Tetragonal LaAlSc2O6 from first principles

This crystal was built from LaYSc2O6 (P4/mmm; itself made from LaAlO3 by substitution) by replacing Y by Al.

We optimised the atoms and lattice with plane-wave r2SCAN in VASP, keeping the symmetry. For comparison we relaxed it with PBEsol (VASP) and the machine-learned potential SevenNet-0.

Computing times, on virtual CPUs of a shared server
Method | k-points | One run
r2SCAN (VASP) | 8×8×4 | not given
r2SCAN (GPAW) | 8×8×4 | 7.1 min on 8 CPUs
LAK (VASP) | 8×8×4 | not given
SevenNet-0 | n/a | under 1 s on 1 CPU
One run is the wall time to compute the 10-atom cell from scratch, at fixed geometry with those k-points, plus any analysis of its bands, orbitals and charges, which differs between methods.

A machine-learned potential finds that this structure, once disturbed, distorts and gains at least 727 meV per atom. The density of states is a broadened average over interpolated bands, and can be 20% or more from the value at the Fermi level itself. The orbitals' densities at the program's own Fermi level add up to more than the r2SCAN density of states. Two such values in three are over 10% too low, and some by half.

The crystal is tetragonal (P4/mmm). Its primitive cell in extended XYZ format, in Å:
10
Lattice="4.0194 0 0 0 4.0194 0 0 0 8.0294" pbc="T T T"
O 2.01 0 6.043
O 0 2.01 6.043
O 0 0 0
O 2.01 0 1.987
O 0 2.01 1.987
O 0 0 4.015
Sc 0 0 5.983
Sc 0 0 2.046
Al 2.01 2.01 4.015
La 2.01 2.01 0

Property | r2SCAN | PBEsol | SevenNet-0
Formation energy (eV/atom) | −2.716 | −2.585 | −2.564
Volume per atom (Å³) | 12.97 | 12.87 | 13.54
Density of states at E_F (states/eV per atom) | 0.15 | 0.41 | n/a

It has no band gap in r2SCAN, and the states at the Fermi level are mainly O p.

At 0 K, SevenNet-0 finds it unstable, with imaginary vibration at the zone centre (down to 281i cm⁻¹).